Relaxed structures: Nb2Pt3S6Se4

In Nb2Pt3S6Se4, every Nb atom was replaced by Ti, V or Ta. Each began in the structure of Nb2Pt3S6Se4, and the atoms and the lattice relaxed within its symmetry.

Nb2Pt3S6Se4 (P3m1), relaxed in rev-vdW-DF2 (VASP):
{"group": "P3m1", "cell": {"a": 3.55, "c": 27.578}, "sites": [["Nb", "1a", 0, 0, 0.0051], ["Nb", "1a", 0, 0, 0.7902], ["Pt", "1a", 0, 0, 0.2112], ["Pt", "1a", 0, 0, 0.4065], ["Pt", "1a", 0, 0, 0.587], ["S", "1b", "1/3", "2/3", 0.0582], ["S", "1b", "1/3", "2/3", 0.4514], ["S", "1b", "1/3", "2/3", 0.6323], ["S", "1c", "2/3", "1/3", 0.3613], ["S", "1c", "2/3", "1/3", 0.5422], ["S", "1c", "2/3", "1/3", 0.952], ["Se", "1b", "1/3", "2/3", 0.2628], ["Se", "1b", "1/3", "2/3", 0.8496], ["Se", "1c", "2/3", "1/3", 0.1594], ["Se", "1c", "2/3", "1/3", 0.7308]]}

Ti2Pt3S6Se4 (P3m1), relaxed in rev-vdW-DF2 (VASP):
{"group": "P3m1", "cell": {"a": 3.576, "c": 26.795}, "sites": [["Pt", "1a", 0, 0, 0.2103], ["Pt", "1a", 0, 0, 0.4055], ["Pt", "1a", 0, 0, 0.588], ["S", "1b", "1/3", "2/3", 0.0553], ["S", "1b", "1/3", "2/3", 0.4513], ["S", "1b", "1/3", "2/3", 0.6341], ["S", "1c", "2/3", "1/3", 0.3595], ["S", "1c", "2/3", "1/3", 0.5424], ["S", "1c", "2/3", "1/3", 0.9543], ["Se", "1b", "1/3", "2/3", 0.2627], ["Se", "1b", "1/3", "2/3", 0.8484], ["Se", "1c", "2/3", "1/3", 0.1576], ["Se", "1c", "2/3", "1/3", 0.7346], ["Ti", "1a", 0, 0, 0.0045], ["Ti", "1a", 0, 0, 0.7916]]}

V2Pt3S6Se4 (P3m1), spin-polarized, relaxed in rev-vdW-DF2 (VASP):
{"group": "P3m1", "cell": {"a": 3.541, "c": 26.6}, "sites": [["Pt", "1a", 0, 0, 0.2019], ["Pt", "1a", 0, 0, 0.4057], ["Pt", "1a", 0, 0, 0.5937], ["S", "1b", "1/3", "2/3", 0.0518], ["S", "1b", "1/3", "2/3", 0.4525], ["S", "1b", "1/3", "2/3", 0.6407], ["S", "1c", "2/3", "1/3", 0.3586], ["S", "1c", "2/3", "1/3", 0.5469], ["S", "1c", "2/3", "1/3", 0.9536], ["Se", "1b", "1/3", "2/3", 0.2559], ["Se", "1b", "1/3", "2/3", 0.8517], ["Se", "1c", "2/3", "1/3", 0.1483], ["Se", "1c", "2/3", "1/3", 0.7404], ["V", "1a", 0, 0, 0.0024], ["V", "1a", 0, 0, 0.796]]}

Ta2Pt3S6Se4 (P3m1), relaxed in rev-vdW-DF2 (VASP):
{"group": "P3m1", "cell": {"a": 3.549, "c": 27.76}, "sites": [["Pt", "1a", 0, 0, 0.2124], ["Pt", "1a", 0, 0, 0.4067], ["Pt", "1a", 0, 0, 0.5863], ["S", "1b", "1/3", "2/3", 0.0573], ["S", "1b", "1/3", "2/3", 0.4514], ["S", "1b", "1/3", "2/3", 0.6313], ["S", "1c", "2/3", "1/3", 0.3617], ["S", "1c", "2/3", "1/3", 0.5417], ["S", "1c", "2/3", "1/3", 0.9524], ["Se", "1b", "1/3", "2/3", 0.2636], ["Se", "1b", "1/3", "2/3", 0.8486], ["Se", "1c", "2/3", "1/3", 0.1608], ["Se", "1c", "2/3", "1/3", 0.7312], ["Ta", "1a", 0, 0, 0.0049], ["Ta", "1a", 0, 0, 0.7899]]}

V2Pt3S6Se4 (P3m1), held on the lattice of Nb2Pt3S6Se4, spin-polarized, relaxed in r2SCAN+D3(BJ) (VASP):
{"group": "P3m1", "cell": {"a": 3.536, "c": 28.021}, "sites": [["Pt", "1a", 0, 0, 0.1973], ["Pt", "1a", 0, 0, 0.4049], ["Pt", "1a", 0, 0, 0.5973], ["S", "1b", "1/3", "2/3", 0.0482], ["S", "1b", "1/3", "2/3", 0.449], ["S", "1b", "1/3", "2/3", 0.6414], ["S", "1c", "2/3", "1/3", 0.3607], ["S", "1c", "2/3", "1/3", 0.5532], ["S", "1c", "2/3", "1/3", 0.955], ["Se", "1b", "1/3", "2/3", 0.248], ["Se", "1b", "1/3", "2/3", 0.8517], ["Se", "1c", "2/3", "1/3", 0.1472], ["Se", "1c", "2/3", "1/3", 0.746], ["V", "1a", 0, 0, 0.0014], ["V", "1a", 0, 0, 0.7988]]}

V2Pt3S6Se4 (P3m1), held on the lattice of Nb2Pt3S6Se4, spin-polarized, relaxed in rev-vdW-DF2 (VASP):
{"group": "P3m1", "cell": {"a": 3.55, "c": 27.582}, "sites": [["Pt", "1a", 0, 0, 0.1976], ["Pt", "1a", 0, 0, 0.4065], ["Pt", "1a", 0, 0, 0.597], ["S", "1b", "1/3", "2/3", 0.0485], ["S", "1b", "1/3", "2/3", 0.4517], ["S", "1b", "1/3", "2/3", 0.6423], ["S", "1c", "2/3", "1/3", 0.3611], ["S", "1c", "2/3", "1/3", 0.5518], ["S", "1c", "2/3", "1/3", 0.9537], ["Se", "1b", "1/3", "2/3", 0.2499], ["Se", "1b", "1/3", "2/3", 0.8514], ["Se", "1c", "2/3", "1/3", 0.146], ["Se", "1c", "2/3", "1/3", 0.7438], ["V", "1a", 0, 0, 0.0009], ["V", "1a", 0, 0, 0.7975]]}
